Relaxed structures: Ti4AlC2S

In Ti4AlC2S, every C atom was replaced by N or O. Each began in the structure of Ti4AlC2S, and the atoms and the lattice relaxed within its symmetry.

Ti4AlC2S (P-6m2), relaxed in r2SCAN-L (VASP):
{"group": "P-6m2", "cell": {"a": 3.132, "c": 12.419}, "sites": [["Al", "1a", 0, 0, 0], ["C", "2i", "2/3", "1/3", 0.27], ["S", "1d", "1/3", "2/3", 0.5], ["Ti", "2g", 0, 0, 0.3623], ["Ti", "2h", "1/3", "2/3", 0.1799]]}

Ti4AlC2S (P-6m2), relaxed in rSCAN (VASP):
{"group": "P-6m2", "cell": {"a": 3.13, "c": 12.432}, "sites": [["Al", "1a", 0, 0, 0], ["C", "2i", "2/3", "1/3", 0.2703], ["S", "1d", "1/3", "2/3", 0.5], ["Ti", "2g", 0, 0, 0.3629], ["Ti", "2h", "1/3", "2/3", 0.1807]]}

Ti4AlC2S (P-6m2), relaxed in HSE06 (our DFT code):
{"group": "P-6m2", "cell": {"a": 3.109, "c": 12.402}, "sites": [["Al", "1a", 0, 0, 0], ["C", "2i", "2/3", "1/3", 0.2706], ["S", "1d", "1/3", "2/3", 0.5], ["Ti", "2g", 0, 0, 0.3627], ["Ti", "2h", "1/3", "2/3", 0.1818]]}

Ti4AlC2S (P-6m2), relaxed in HSE12s (our DFT code):
{"group": "P-6m2", "cell": {"a": 3.103, "c": 12.385}, "sites": [["Al", "1a", 0, 0, 0], ["C", "2i", "2/3", "1/3", 0.2707], ["S", "1d", "1/3", "2/3", 0.5], ["Ti", "2g", 0, 0, 0.3628], ["Ti", "2h", "1/3", "2/3", 0.182]]}

Ti4AlC2S (P-6m2), relaxed in WC (SIESTA):
{"group": "P-6m2", "cell": {"a": 3.113, "c": 12.425}, "sites": [["Al", "1a", 0, 0, 0], ["C", "2i", "2/3", "1/3", 0.2705], ["S", "1d", "1/3", "2/3", 0.5], ["Ti", "2g", 0, 0, 0.3636], ["Ti", "2h", "1/3", "2/3", 0.1815]]}

Ti4AlN2S (P-6m2), relaxed in PBEsol (our DFT code):
{"group": "P-6m2", "cell": {"a": 3.053, "c": 12.252}, "sites": [["Al", "1a", 0, 0, 0], ["N", "2i", "2/3", "1/3", 0.2683], ["S", "1d", "1/3", "2/3", 0.5], ["Ti", "2g", 0, 0, 0.3624], ["Ti", "2h", "1/3", "2/3", 0.181]]}

Ti4AlN2S (P-6m2), relaxed in LDA (VASP):
{"group": "P-6m2", "cell": {"a": 3.036, "c": 12.157}, "sites": [["Al", "1a", 0, 0, 0], ["N", "2i", "2/3", "1/3", 0.2679], ["S", "1d", "1/3", "2/3", 0.5], ["Ti", "2g", 0, 0, 0.3621], ["Ti", "2h", "1/3", "2/3", 0.1806]]}

Ti4AlN2S (P-6m2), relaxed in r2SCAN-L (VASP):
{"group": "P-6m2", "cell": {"a": 3.082, "c": 12.309}, "sites": [["Al", "1a", 0, 0, 0], ["N", "2i", "2/3", "1/3", 0.268], ["S", "1d", "1/3", "2/3", 0.5], ["Ti", "2g", 0, 0, 0.3615], ["Ti", "2h", "1/3", "2/3", 0.1789]]}

Ti4AlN2S (P-6m2), relaxed in rSCAN (VASP):
{"group": "P-6m2", "cell": {"a": 3.078, "c": 12.299}, "sites": [["Al", "1a", 0, 0, 0], ["N", "2i", "2/3", "1/3", 0.2682], ["S", "1d", "1/3", "2/3", 0.5], ["Ti", "2g", 0, 0, 0.362], ["Ti", "2h", "1/3", "2/3", 0.1801]]}

Ti4AlN2S (P-6m2), relaxed in HSE06 (our DFT code):
{"group": "P-6m2", "cell": {"a": 3.058, "c": 12.271}, "sites": [["Al", "1a", 0, 0, 0], ["N", "2i", "2/3", "1/3", 0.2681], ["S", "1d", "1/3", "2/3", 0.5], ["Ti", "2g", 0, 0, 0.3623], ["Ti", "2h", "1/3", "2/3", 0.181]]}

Ti4AlN2S (P-6m2), relaxed in HSE12s (our DFT code):
{"group": "P-6m2", "cell": {"a": 3.048, "c": 12.259}, "sites": [["Al", "1a", 0, 0, 0], ["N", "2i", "2/3", "1/3", 0.268], ["S", "1d", "1/3", "2/3", 0.5], ["Ti", "2g", 0, 0, 0.3625], ["Ti", "2h", "1/3", "2/3", 0.1812]]}

Ti4AlN2S (P-6m2), relaxed in WC (SIESTA):
{"group": "P-6m2", "cell": {"a": 3.065, "c": 12.315}, "sites": [["Al", "1a", 0, 0, 0], ["N", "2i", "2/3", "1/3", 0.2685], ["S", "1d", "1/3", "2/3", 0.5], ["Ti", "2g", 0, 0, 0.3624], ["Ti", "2h", "1/3", "2/3", 0.1809]]}

Ti4AlO2S (P-6m2), relaxed in PBEsol (our DFT code):
{"group": "P-6m2", "cell": {"a": 2.961, "c": 12.843}, "sites": [["Al", "1a", 0, 0, 0], ["O", "2i", "2/3", "1/3", 0.2671], ["S", "1d", "1/3", "2/3", 0.5], ["Ti", "2g", 0, 0, 0.3691], ["Ti", "2h", "1/3", "2/3", 0.1689]]}

Ti4AlO2S (P-6m2), relaxed in LDA (VASP):
{"group": "P-6m2", "cell": {"a": 2.945, "c": 12.71}, "sites": [["Al", "1a", 0, 0, 0], ["O", "2i", "2/3", "1/3", 0.2665], ["S", "1d", "1/3", "2/3", 0.5], ["Ti", "2g", 0, 0, 0.3679], ["Ti", "2h", "1/3", "2/3", 0.1693]]}

Ti4AlO2S (P-6m2), relaxed in r2SCAN-L (VASP):
{"group": "P-6m2", "cell": {"a": 2.978, "c": 13.017}, "sites": [["Al", "1a", 0, 0, 0], ["O", "2i", "2/3", "1/3", 0.2669], ["S", "1d", "1/3", "2/3", 0.5], ["Ti", "2g", 0, 0, 0.3697], ["Ti", "2h", "1/3", "2/3", 0.166]]}

Ti4AlO2S (P-6m2), relaxed in rSCAN (VASP):
{"group": "P-6m2", "cell": {"a": 2.975, "c": 12.983}, "sites": [["Al", "1a", 0, 0, 0], ["O", "2i", "2/3", "1/3", 0.2676], ["S", "1d", "1/3", "2/3", 0.5], ["Ti", "2g", 0, 0, 0.3706], ["Ti", "2h", "1/3", "2/3", 0.1667]]}

Ti4AlO2S (P-6m2), relaxed in HSE06 (our DFT code):
{"group": "P-6m2", "cell": {"a": 2.951, "c": 12.978}, "sites": [["Al", "1a", 0, 0, 0], ["O", "2i", "2/3", "1/3", 0.2681], ["S", "1d", "1/3", "2/3", 0.5], ["Ti", "2g", 0, 0, 0.3714], ["Ti", "2h", "1/3", "2/3", 0.1664]]}

Ti4AlO2S (P-6m2), relaxed in HSE12s (our DFT code):
{"group": "P-6m2", "cell": {"a": 2.941, "c": 12.958}, "sites": [["Al", "1a", 0, 0, 0], ["O", "2i", "2/3", "1/3", 0.2684], ["S", "1d", "1/3", "2/3", 0.5], ["Ti", "2g", 0, 0, 0.3715], ["Ti", "2h", "1/3", "2/3", 0.1667]]}

Ti4AlO2S (P-6m2), relaxed in WC (SIESTA):
{"group": "P-6m2", "cell": {"a": 2.977, "c": 12.878}, "sites": [["Al", "1a", 0, 0, 0], ["O", "2i", "2/3", "1/3", 0.2673], ["S", "1d", "1/3", "2/3", 0.5], ["Ti", "2g", 0, 0, 0.369], ["Ti", "2h", "1/3", "2/3", 0.1693]]}

Ti4AlN2S (P-6m2), held on the lattice of Ti4AlC2S, relaxed in r2SCAN (our DFT code):
{"group": "P-6m2", "cell": {"a": 3.129, "c": 12.449}, "sites": [["Al", "1a", 0, 0, 0], ["N", "2i", "2/3", "1/3", 0.2698], ["S", "1d", "1/3", "2/3", 0.5], ["Ti", "2g", 0, 0, 0.362], ["Ti", "2h", "1/3", "2/3", 0.183]]}

Ti4AlN2S (P-6m2), held on the lattice of Ti4AlC2S, relaxed in PBEsol (our DFT code):
{"group": "P-6m2", "cell": {"a": 3.101, "c": 12.371}, "sites": [["Al", "1a", 0, 0, 0], ["N", "2i", "2/3", "1/3", 0.2697], ["S", "1d", "1/3", "2/3", 0.5], ["Ti", "2g", 0, 0, 0.3625], ["Ti", "2h", "1/3", "2/3", 0.1837]]}

Ti4AlN2S (P-6m2), held on the lattice of Ti4AlC2S, relaxed in LDA (VASP):
{"group": "P-6m2", "cell": {"a": 3.083, "c": 12.278}, "sites": [["Al", "1a", 0, 0, 0], ["N", "2i", "2/3", "1/3", 0.2693], ["S", "1d", "1/3", "2/3", 0.5], ["Ti", "2g", 0, 0, 0.3623], ["Ti", "2h", "1/3", "2/3", 0.1833]]}

Ti4AlN2S (P-6m2), held on the lattice of Ti4AlC2S, relaxed in r2SCAN-L (VASP):
{"group": "P-6m2", "cell": {"a": 3.132, "c": 12.419}, "sites": [["Al", "1a", 0, 0, 0], ["N", "2i", "2/3", "1/3", 0.2691], ["S", "1d", "1/3", "2/3", 0.5], ["Ti", "2g", 0, 0, 0.3613], ["Ti", "2h", "1/3", "2/3", 0.1812]]}

Ti4AlN2S (P-6m2), held on the lattice of Ti4AlC2S, relaxed in rSCAN (VASP):
{"group": "P-6m2", "cell": {"a": 3.13, "c": 12.432}, "sites": [["Al", "1a", 0, 0, 0], ["N", "2i", "2/3", "1/3", 0.2695], ["S", "1d", "1/3", "2/3", 0.5], ["Ti", "2g", 0, 0, 0.362], ["Ti", "2h", "1/3", "2/3", 0.1826]]}

Ti4AlN2S (P-6m2), held on the lattice of Ti4AlC2S, relaxed in HSE06 (our DFT code):
{"group": "P-6m2", "cell": {"a": 3.11, "c": 12.401}, "sites": [["Al", "1a", 0, 0, 0], ["N", "2i", "2/3", "1/3", 0.2698], ["S", "1d", "1/3", "2/3", 0.5], ["Ti", "2g", 0, 0, 0.3623], ["Ti", "2h", "1/3", "2/3", 0.1845]]}

Ti4AlN2S (P-6m2), held on the lattice of Ti4AlC2S, relaxed in HSE12s (our DFT code):
{"group": "P-6m2", "cell": {"a": 3.103, "c": 12.383}, "sites": [["Al", "1a", 0, 0, 0], ["N", "2i", "2/3", "1/3", 0.2697], ["S", "1d", "1/3", "2/3", 0.5], ["Ti", "2g", 0, 0, 0.3624], ["Ti", "2h", "1/3", "2/3", 0.1847]]}

Ti4AlN2S (P-6m2), held on the lattice of Ti4AlC2S, relaxed in WC (SIESTA):
{"group": "P-6m2", "cell": {"a": 3.113, "c": 12.426}, "sites": [["Al", "1a", 0, 0, 0], ["N", "2i", "2/3", "1/3", 0.2698], ["S", "1d", "1/3", "2/3", 0.5], ["Ti", "2g", 0, 0, 0.3624], ["Ti", "2h", "1/3", "2/3", 0.1835]]}
